Relaxed structures: CoPd3

In CoPd3, every Co atom was replaced by Mg, Fe or Sn. Each began in the structure of CoPd3, and the atoms and the lattice relaxed within its symmetry.

SnPd3 (Pm-3m), held on the lattice of CoPd3, relaxed in PBEsol (VASP):
{"group": "Pm-3m", "cell": {"a": 3.798}, "sites": [["Pd", "3c", 0, 0.5, 0.5], ["Sn", "1a", 0, 0, 0]]}
